Relaxed structures: Pb2HfSnO6

Hydrostatic pressure was applied to Pb2HfSnO6. The atoms and the lattice relaxed at each pressure.

Pb2HfSnO6 (P4/mmm), at 4 GPa, relaxed in PBEsol (VASP):
{"group": "P4/mmm", "cell": {"a": 4.073, "c": 8.076}, "sites": [["Hf", "1c", 0.5, 0.5, 0], ["O", "2e", 0, 0.5, 0.5], ["O", "2f", 0, 0.5, 0], ["O", "2h", 0.5, 0.5, 0.2515], ["Pb", "2g", 0, 0, 0.2521], ["Sn", "1d", 0.5, 0.5, 0.5]]}

Pb2HfSnO6 (P4/mmm), at 8 GPa, relaxed in PBEsol (VASP):
{"group": "P4/mmm", "cell": {"a": 4.045, "c": 8.024}, "sites": [["Hf", "1c", 0.5, 0.5, 0], ["O", "2e", 0, 0.5, 0.5], ["O", "2f", 0, 0.5, 0], ["O", "2h", 0.5, 0.5, 0.2515], ["Pb", "2g", 0, 0, 0.252], ["Sn", "1d", 0.5, 0.5, 0.5]]}

Pb2HfSnO6 (P4/mmm), at 16 GPa, relaxed in PBEsol (VASP):
{"group": "P4/mmm", "cell": {"a": 3.997, "c": 7.932}, "sites": [["Hf", "1c", 0.5, 0.5, 0], ["O", "2e", 0, 0.5, 0.5], ["O", "2f", 0, 0.5, 0], ["O", "2h", 0.5, 0.5, 0.2516], ["Pb", "2g", 0, 0, 0.2518], ["Sn", "1d", 0.5, 0.5, 0.5]]}
